Relaxed structures: Ni2Cu3Al3

Hydrostatic pressure was applied to Ni2Cu3Al3. The atoms and the lattice relaxed at each pressure.

Ni2Cu3Al3 (P4mm), at 5 GPa, relaxed in PBEsol (VASP):
{"group": "P4mm", "cell": {"a": 3.023, "c": 10.385}, "sites": [["Al", "1a", 0, 0, 0.0016], ["Al", "1a", 0, 0, 0.485], ["Al", "1b", 0.5, 0.5, 0.6432], ["Cu", "1b", 0.5, 0.5, 0.1297], ["Cu", "1b", 0.5, 0.5, 0.37], ["Cu", "1b", 0.5, 0.5, 0.8783], ["Ni", "1a", 0, 0, 0.2474], ["Ni", "1a", 0, 0, 0.7449]]}

Ni2Cu3Al3 (P4mm), at 10 GPa, relaxed in PBEsol (VASP):
{"group": "P4mm", "cell": {"a": 2.991, "c": 10.312}, "sites": [["Al", "1a", 0, 0, 0.0014], ["Al", "1a", 0, 0, 0.4854], ["Al", "1b", 0.5, 0.5, 0.6426], ["Cu", "1b", 0.5, 0.5, 0.1295], ["Cu", "1b", 0.5, 0.5, 0.3703], ["Cu", "1b", 0.5, 0.5, 0.8782], ["Ni", "1a", 0, 0, 0.2475], ["Ni", "1a", 0, 0, 0.7451]]}

Ni2Cu3Al3 (P4mm), at 15 GPa, relaxed in PBEsol (VASP):
{"group": "P4mm", "cell": {"a": 2.965, "c": 10.242}, "sites": [["Al", "1a", 0, 0, 0.0013], ["Al", "1a", 0, 0, 0.4858], ["Al", "1b", 0.5, 0.5, 0.6421], ["Cu", "1b", 0.5, 0.5, 0.1292], ["Cu", "1b", 0.5, 0.5, 0.3707], ["Cu", "1b", 0.5, 0.5, 0.8781], ["Ni", "1a", 0, 0, 0.2476], ["Ni", "1a", 0, 0, 0.7452]]}
